Relaxed structures: FeCo5Pd

Films of FeCo5Pd with (11-20) faces were cut to different thicknesses. Each has the bulk's composition, and bare surfaces. The in-plane lattice was held at the bulk's, and all atoms relaxed.

The (11-20) surface of FeCo5Pd (R3m), 3.8 Å film, spin-polarized, relaxed in PBEsol:
21
Lattice="14.3222 0 0 -0.4461 4.3551 0 0 0 15.5276" pbc="T T F"
Pd 5.865 2.775 6.359
Fe 1.925 1.026 6.579
Co 8.164 1.502 6.647
Co 10.227 0.269 6.657
Co 14.048 2.239 6.667
Co 11.942 3.433 6.669
Co 3.552 4.008 6.652
Co 14.294 0.075 7.764
Pd 6.086 0.598 7.764
Co 12.135 1.242 7.764
Co 3.868 1.825 7.764
Co 10.023 2.439 7.764
Fe 1.655 3.175 7.764
Co 7.902 3.694 7.764
Co 10.227 0.269 8.871
Fe 1.925 1.026 8.948
Co 8.164 1.502 8.881
Co 14.048 2.239 8.861
Co 11.942 3.433 8.858
Co 3.552 4.008 8.876
Pd 5.865 2.775 9.169

The (11-20) surface of FeCo5Pd (R3m), 5.1 Å film, spin-polarized, relaxed in PBEsol:
28
Lattice="14.3222 0 0 -0.4461 4.3551 0 0 0 16.7914" pbc="T T F"
Pd 5.863 2.736 6.286
Fe 1.908 0.997 6.566
Co 10.245 0.295 6.744
Co 8.161 1.481 6.713
Co 14.064 2.298 6.738
Co 11.93 3.467 6.74
Co 3.558 3.971 6.706
Co 14.294 0.118 7.708
Pd 6.074 0.56 7.679
Co 12.179 1.283 7.731
Co 3.808 1.821 7.682
Co 10.022 2.462 7.733
Fe 1.666 3.175 7.745
Co 7.905 3.646 7.706
Fe 1.889 0.997 9.046
Co 10.245 0.284 9.058
Co 8.128 1.469 9.085
Co 14.071 2.295 9.083
Pd 5.851 2.737 9.112
Co 11.956 3.46 9.06
Co 3.585 3.999 9.109
Co 10.022 2.473 10.048
Co 14.287 0.12 10.053
Co 12.153 1.289 10.051
Co 3.781 1.793 10.085
Co 7.938 3.659 10.078
Fe 1.685 3.174 10.226
Pd 6.086 0.558 10.505

The (11-20) surface of FeCo5Pd (R3m), 6.3 Å film, spin-polarized, relaxed in PBEsol:
35
Lattice="14.3222 0 0 -0.4461 4.3551 0 0 0 18.0552" pbc="T T F"
Pd 5.886 2.757 6.259
Fe 1.918 1.02 6.552
Co 10.257 0.291 6.717
Co 8.19 1.528 6.687
Co 14.054 2.239 6.722
Co 11.934 3.44 6.725
Co 3.53 3.942 6.673
Pd 6.079 0.578 7.606
Co 3.822 1.801 7.702
Fe 1.64 3.19 7.743
Co 7.925 3.695 7.745
Co 14.292 0.084 7.773
Co 12.158 1.251 7.775
Co 10.028 2.465 7.778
Co 10.226 0.28 9.028
Fe 1.896 1.041 9.028
Co 8.138 1.5 9.028
Co 14.04 2.248 9.028
Pd 5.848 2.757 9.028
Co 11.966 3.446 9.028
Co 3.547 4.027 9.028
Co 14.292 0.084 10.282
Co 12.158 1.251 10.28
Co 10.028 2.465 10.277
Fe 1.64 3.19 10.312
Co 7.925 3.695 10.311
Pd 6.079 0.578 10.45
Co 3.822 1.801 10.353
Co 10.257 0.291 11.338
Co 14.054 2.239 11.333
Co 11.934 3.44 11.33
Co 8.19 1.528 11.368
Co 3.53 3.942 11.382
Fe 1.918 1.02 11.503
Pd 5.886 2.757 11.797
